Relaxed structures: InGa5P3As3

Films of InGa5P3As3 with (10-10) faces were cut to different thicknesses. Each has the bulk's composition, and bare surfaces. Indices refer to the conventional cell of the ordered crystal (P31m). On the hexagonal axes of the simpler crystal in which Ga and In aren't told apart, (10-10) is of the type {11-20}. The in-plane lattice was held at the bulk's, and all atoms relaxed.

The (10-10) surface of InGa5P3As3 (P31m), 6.0 Å film, relaxed in PBE:
12
Lattice="6.9545 0 0 0 6.6201 0 0 0 17.2397" pbc="T T F"
As 6.858 0.896 6.207
P 2.419 4.209 6.518
Ga 0.382 3.151 7
Ga 1.95 6.454 6.957
In 5.922 0.078 8.62
As 3.393 0.97 8.62
Ga 3.389 3.514 8.62
P 5.804 4.085 8.62
Ga 0.382 3.151 10.239
Ga 1.95 6.454 10.282
P 2.419 4.209 10.721
As 6.858 0.896 11.033

The (10-10) surface of InGa5P3As3 (P31m), 12.0 Å film, relaxed in PBE:
24
Lattice="6.9545 0 0 0 6.6201 0 0 0 23.2625" pbc="T T F"
As 6.893 0.879 6.121
P 2.368 4.173 6.628
Ga 1.906 6.421 7.02
Ga 0.362 3.069 7.108
In 5.853 6.616 8.423
As 3.386 0.919 8.601
Ga 3.43 3.429 8.636
P 5.791 4.041 8.662
P 2.333 4.209 10.65
As 0.064 0.904 10.65
Ga 0.034 3.406 10.68
Ga 2.352 6.619 10.664
As 3.542 0.904 12.612
Ga 3.511 3.406 12.582
P 5.81 4.209 12.613
Ga 5.829 6.619 12.598
Ga 6.907 3.429 14.627
P 2.314 4.041 14.601
As 6.863 0.919 14.661
In 2.375 6.616 14.84
Ga 3.839 3.069 16.155
Ga 5.383 6.421 16.242
P 5.846 4.173 16.635
As 3.416 0.879 17.142

The (10-10) surface of InGa5P3As3 (P31m), 18.1 Å film, relaxed in PBE:
36
Lattice="6.9545 0 0 0 6.6201 0 0 0 29.2853" pbc="T T F"
As 6.867 0.869 6.121
P 2.355 4.153 6.646
Ga 1.886 6.406 6.996
Ga 0.349 3.048 7.131
In 5.843 6.598 8.429
As 3.377 0.907 8.557
Ga 3.418 3.416 8.659
P 5.784 4.024 8.698
Ga 2.341 6.601 10.607
As 0.059 0.885 10.653
Ga 0.033 3.387 10.716
P 2.331 4.194 10.681
As 3.563 0.903 12.513
Ga 3.513 3.391 12.628
Ga 5.825 6.598 12.603
P 5.81 4.193 12.664
As 6.843 0.896 14.643
Ga 6.953 3.385 14.643
P 2.339 4.031 14.643
In 2.341 6.601 14.643
P 5.81 4.193 16.622
Ga 3.513 3.391 16.657
Ga 5.825 6.598 16.683
As 3.563 0.903 16.773
As 0.059 0.885 18.633
Ga 0.033 3.387 18.57
P 2.331 4.194 18.604
Ga 2.341 6.601 18.679
Ga 3.418 3.416 20.626
P 5.784 4.024 20.588
As 3.377 0.907 20.728
In 5.843 6.598 20.857
Ga 0.349 3.048 22.154
Ga 1.886 6.406 22.29
P 2.355 4.153 22.639
As 6.867 0.869 23.164
